Ca2In4S7O (R3m)

Ca2In4S7O was built from CaIn2O4 (Fd-3m) by replacing 87.5% of the O by S in an ordered pattern.

How was it computed?
The DFT code relaxed the cell in r2SCAN, with the DFT code's soft PAW datasets, plane waves to 500 eV, Gaussian smearing of 0.02 eV. That geometry also served for the hybrid HSE06 and the hybrid DSH+SOC. A copy was also relaxed with PBEsol.

Computing times, on virtual CPUs of a shared AMD EPYC server
Method | k-points | One run
r2SCAN | 5×5×5 | 1.7 min on 1 CPU
PBEsol | 5×5×5 | 59 s on 1 CPU
r2SCAN+D3(BJ)-ATM | 5×5×5 | 57 s on 1 CPU
HSE06 | 3×3×3 | 90 s on 2 CPUs
DSH+SOC | 3×3×3 | 9 min on 6 CPUs
One run is the wall time to compute the 14-atom cell from scratch, at fixed geometry with those k-points, plus any analysis of its bands, orbitals and charges, which differs between methods. One run of DSH+SOC leaves out the run for its permittivity. Semilocal runs correct the energies, forces and stresses of HSE06 for a coarse k-mesh, and a single run's time leaves them out.

The formation energy's elemental references include the S8 molecule. DSH is the doubly screened hybrid on PBE, with full exact exchange at short range, a share 1/ε∞ at long range, and a range that follows from the valence electrons' density. By the cell's electronic permittivity in r2SCAN, 1/ε∞ is 18.5%. The HSE06 k-mesh is coarse, which can put its gap about 0.05 eV off.

What does the calculation predict?
Band gap (eV): r2SCAN gives 1.69, HSE06 gives 2.18, PBEsol gives 1.22, DSH+SOC gives 2.71
Formation energy (eV/atom): r2SCAN gives −1.292, PBEsol gives −1.092
Volume per atom (Å³): r2SCAN gives 23.04, PBEsol gives 22.64
Mean static permittivity: r2SCAN gives 13.2
Bulk modulus (GPa): PBEsol gives 66
Harmonic-mean electron mass (m_e): r2SCAN gives 0.292, HSE06 gives 0.277, PBEsol gives 0.259

In r2SCAN the gap is direct; the valence edge is mainly S p.

What is known of its stability?
At 0 K, r2SCAN finds no imaginary vibration at the zone centre, though the machine-learned potential SevenNet-0+D3(BJ) finds almost no stiffness against one strain. Its r2SCAN energy of mixing from CaIn2O4 and CaIn2S4 in the Fd-3m structure is +47 meV/atom.

Where are the atoms?
Trigonal, R3m (No. 160, hexagonal axes), with a = 7.642 Å, c = 19.137 Å
S 9b (0.3644, 0.1822, 0.2910), 9b (0.5083, 0.0166, 0.1198), 3a (0, 0, 0.1039)
O 3a (0, 0, 0.6531)
Ca 3a (0, 0, 0.2400), 3a (0, 0, 0.5343)
In 9b (0.3486, 0.1743, 0.0389), 3a (0, 0, 0.8693)